In5GaP2Sb4 (Cm)

The starting structure is that of InSb (F-43m), with 1/6 of the In replaced by Ga and 1/3 of the Sb replaced by P in one ordered arrangement.

Structure relaxed by PBE in the program VASP. Relaxed separately: the machine-learned potential PET-MAD-S 1.6+D3(BJ).

Computing times, on virtual CPUs of a shared server
Method | k-points | One run
PBE (VASP) | 6×4×6 | 3.4 min on 6 CPUs
PET-MAD-S 1.6+D3(BJ) | n/a | under 1 s on 1 CPU
One run is the wall time to compute the 12-atom cell from scratch, at fixed geometry with those k-points, plus any analysis of its bands, orbitals and charges, which differs between methods.

The formation energy's elemental references include orthorhombic P.

The crystal is monoclinic (Cm). Its primitive cell in extended XYZ format, in Å:
12
Lattice="0.8474 -4.4035 0 -2.5384 -0.4885 -7.3248 11.0254 4.405 0.0016" pbc="T T T"
P 9.22 -0.509 -4.536
P 10.185 1.96 -0.919
Ga 6.99 -0.938 -3.738
In 9.115 -0.529 -7.234
In 4.279 -1.46 -0.032
In 7.809 1.503 -0.052
In 9.953 1.915 -3.592
In 2.606 0.501 -3.662
Sb 1.607 -1.974 -4.554
Sb 5.288 1.018 -4.538
Sb 2.426 0.467 -0.863
Sb 6.875 -0.96 -1.06

Ga has 1 P at 2.41 and 3 Sb at 2.68 to 2.71 Å.

Formation energy (eV/atom): PBE gives −0.126, PET-MAD-S 1.6+D3(BJ) gives −0.217
Volume per atom (Å³): PBE gives 31.91, PET-MAD-S 1.6+D3(BJ) gives 30.17
Bulk modulus (GPa): PET-MAD-S 1.6+D3(BJ) gives 51

It has no band gap in PBE.

At 0 K, PET-MAD-S 1.6+D3(BJ) finds no imaginary vibration in a supercell of 24 atoms.